Relaxed structures: Hg3GeO4

Biaxial strain was applied to Hg3GeO4 in the (100) plane. Positive strain is tensile. Indices refer to the conventional cell of the ordered crystal (P1). The atoms and the rest of the lattice relaxed, so that the only stress is the imposed one.

Hg3GeO4 (P1), relaxed in rev-vdW-DF2 (VASP):
8
Lattice="-1.2841 -1.1174 4.9387 2.4864 -5.1923 0.0064 5.5798 0.0009 0.0054" pbc="T T T"
Hg 3.817 -1.85 0.696
O 1.519 -1.014 1.749
O 2.931 -3.515 1.839
Hg 0.733 -2.726 2.593
Ge 3.739 -4.766 2.802
O 5.345 -4.307 3.458
O 2.759 -5.136 4.211
Hg 4.066 -1.088 4.66

Hg3GeO4 (P1), -1.5% biaxial strain in the (100) plane, relaxed in r2SCAN+D3(BJ) (VASP):
8
Lattice="-1.3155 -1.1845 4.9814 2.4376 -5.0763 0.0716 5.4389 -0.0148 -0.0682" pbc="T T T"
Hg 3.686 -1.81 0.689
O 1.468 -1.053 1.736
O 2.883 -3.473 1.866
Hg 0.711 -2.729 2.648
Ge 3.624 -4.717 2.853
O 5.189 -4.247 3.545
O 2.62 -5.12 4.212
Hg 3.867 -1.178 4.613

Hg3GeO4 (P1), -1.5% biaxial strain in the (100) plane, relaxed in rev-vdW-DF2 (VASP):
8
Lattice="-1.2946 -1.1782 5.0217 2.4489 -5.1163 0.0695 5.4946 0.0003 -0.0276" pbc="T T T"
Hg 3.735 -1.815 0.722
O 1.471 -1.044 1.749
O 2.899 -3.485 1.905
Hg 0.715 -2.741 2.657
Ge 3.666 -4.74 2.89
O 5.259 -4.285 3.571
O 2.69 -5.129 4.295
Hg 3.96 -1.152 4.697

Hg3GeO4 (P1), -0.75% biaxial strain in the (100) plane, relaxed in r2SCAN+D3(BJ) (VASP):
8
Lattice="-1.3108 -1.155 4.9338 2.4566 -5.1146 0.0419 5.4802 -0.015 -0.0537" pbc="T T T"
Hg 3.724 -1.828 0.675
O 1.492 -1.037 1.73
O 2.897 -3.489 1.832
Hg 0.72 -2.72 2.612
Ge 3.661 -4.732 2.806
O 5.231 -4.258 3.486
O 2.656 -5.127 4.167
Hg 3.918 -1.149 4.585

Hg3GeO4 (P1), -0.75% biaxial strain in the (100) plane, relaxed in rev-vdW-DF2 (VASP):
8
Lattice="-1.2922 -1.1441 4.9802 2.4677 -5.155 0.0338 5.5364 0.0002 -0.015" pbc="T T T"
Hg 3.776 -1.834 0.704
O 1.498 -1.027 1.75
O 2.911 -3.502 1.864
Hg 0.724 -2.731 2.625
Ge 3.7 -4.752 2.841
O 5.298 -4.291 3.512
O 2.721 -5.13 4.247
Hg 4.01 -1.118 4.674

Hg3GeO4 (P1), +0.75% biaxial strain in the (100) plane, relaxed in r2SCAN+D3(BJ) (VASP):
8
Lattice="-1.2967 -1.1039 4.8455 2.4941 -5.1915 -0.012 5.5628 -0.0154 -0.0173" pbc="T T T"
Hg 3.803 -1.862 0.656
O 1.532 -1.011 1.721
O 2.933 -3.518 1.781
Hg 0.737 -2.711 2.544
Ge 3.735 -4.766 2.725
O 5.321 -4.29 3.376
O 2.732 -5.148 4.093
Hg 4.023 -1.095 4.543

Hg3GeO4 (P1), +0.75% biaxial strain in the (100) plane, relaxed in rev-vdW-DF2 (VASP):
8
Lattice="-1.2766 -1.0913 4.8979 2.505 -5.2328 -0.0217 5.6201 0.0003 0.0245" pbc="T T T"
Hg 3.856 -1.868 0.685
O 1.538 -1.001 1.748
O 2.95 -3.531 1.814
Hg 0.741 -2.723 2.561
Ge 3.775 -4.785 2.763
O 5.39 -4.325 3.403
O 2.796 -5.147 4.175
Hg 4.119 -1.061 4.644

Hg3GeO4 (P1), +1.5% biaxial strain in the (100) plane, relaxed in r2SCAN+D3(BJ) (VASP):
8
Lattice="-1.2889 -1.0794 4.8035 2.513 -5.2296 -0.0368 5.6039 -0.016 0.0012" pbc="T T T"
Hg 3.843 -1.878 0.648
O 1.55 -0.999 1.717
O 2.953 -3.531 1.759
Hg 0.745 -2.708 2.512
Ge 3.773 -4.783 2.687
O 5.366 -4.307 3.323
O 2.772 -5.161 4.059
Hg 4.077 -1.07 4.524

Hg3GeO4 (P1), +1.5% biaxial strain in the (100) plane, relaxed in rev-vdW-DF2 (VASP):
8
Lattice="-1.2701 -1.0668 4.8576 2.5238 -5.2714 -0.0475 5.6618 -0.0001 0.0422" pbc="T T T"
Hg 3.896 -1.884 0.676
O 1.555 -0.99 1.747
O 2.971 -3.544 1.791
Hg 0.749 -2.721 2.53
Ge 3.812 -4.802 2.725
O 5.435 -4.342 3.351
O 2.833 -5.158 4.14
Hg 4.173 -1.036 4.626

Hg3GeO4 (P1), +1.5% biaxial strain in the (100) plane, other dimensions held, relaxed in r2SCAN+D3(BJ) (VASP):
8
Lattice="-1.324 -1.1449 4.89 2.5125 -5.2303 0.0137 5.6043 -0.0154 -0.0375" pbc="T T T"
Hg 3.852 -1.888 0.663
O 2.971 -3.563 1.793
O 1.528 -1.053 1.762
Hg 0.739 -2.764 2.583
Ge 3.746 -4.82 2.759
O 5.342 -4.341 3.393
O 2.71 -5.18 4.116
Hg 4.035 -1.122 4.586

Hg3GeO4 (P1), +1.5% biaxial strain in the (100) plane, other dimensions held, relaxed in rev-vdW-DF2 (VASP):
8
Lattice="-1.3055 -1.1326 4.9384 2.5236 -5.2718 0.0035 5.6619 0.0002 0.0026" pbc="T T T"
Hg 3.905 -1.896 0.69
O 2.985 -3.577 1.822
O 1.534 -1.042 1.786
Hg 0.743 -2.775 2.597
Ge 3.786 -4.839 2.793
O 5.409 -4.372 3.421
O 2.773 -5.18 4.194
Hg 4.131 -1.09 4.682
